Computed properties of Ta3Ru3Ga2 (R3m)

Ta3Ru3Ga2 was built from V3Ru3Ga2 (R3m) by replacing V by Ta.

r2SCAN: meta-GGA DFT (our DFT code), gave the structure
HSE06: hybrid DFT (our DFT code), relaxed for itself
PBEsol: plane-wave DFT (our DFT code), relaxed for itself
PET-MAD-S 1.6: machine-learned potential, relaxed for itself

Computing times, on virtual CPUs of a shared AMD EPYC server
Method | k-points | One run
r2SCAN (our DFT code) | 11×11×11 | 3.4 min on 1 CPU
r2SCAN (VASP) | 11×11×11 | not given
PBEsol (our DFT code) | 11×11×11 | 2.2 min on 1 CPU
r2SCAN-L (VASP) | 11×11×11 | not given
r2SCAN+SOC (our DFT code) | 11×11×11 | 3.4 min on 2 CPUs
HSEsol (our DFT code) | 9×9×9 | 89 s on 12 CPUs
HSE06 (our DFT code) | 9×9×9 | 87 s on 12 CPUs
PET-MAD-S 1.6 | n/a | under 1 s on 1 CPU
One run is the wall time to compute the 8-atom cell from scratch, at fixed geometry with those k-points, plus any analysis of its bands, orbitals and charges, which differs between methods.

HSE06 tends to make a metal's bands too wide and its moments too large, so a GGA is often nearer to measurement. The density of states is a broadened average over interpolated bands, and can be 20% or more from the value at the Fermi level itself.

Property | r2SCAN | HSE06 | PBEsol | PET-MAD-S 1.6
Formation energy (eV/atom) | −0.357 | −0.464 | −0.303 | −0.344
Volume per atom (Å³) | 15.24 | 15.16 | 15.04 | 15.46
Bulk modulus (GPa) | n/a | n/a | n/a | 204
Density of states at E_F (states/eV per atom) | 0.59 | 0.41 | 0.66 | n/a

It has no band gap in r2SCAN, and the states at the Fermi level are mainly Ta d and Ru d. It has none in HSEsol or HSE06 either.

At 0 K, PET-MAD-S 1.6 finds no imaginary vibration in a supercell of 32 atoms.

data_Ta3Ru3Ga2
_symmetry_space_group_name_H-M 'R3m'
_symmetry_Int_Tables_number 160
_cell_length_a 4.416
_cell_length_b 4.416
_cell_length_c 21.662
_cell_angle_alpha 90
_cell_angle_beta 90
_cell_angle_gamma 120
loop_
_atom_site_label
_atom_site_fract_x
_atom_site_fract_y
_atom_site_fract_z
Ta1 0 0 0.9958
Ta2 0 0 0.1233
Ta3 0 0 0.5033
Ga1 0 0 0.2515
Ga2 0 0 0.746
Ru1 0 0 0.3755
Ru2 0 0 0.6249
Ru3 0 0 0.8711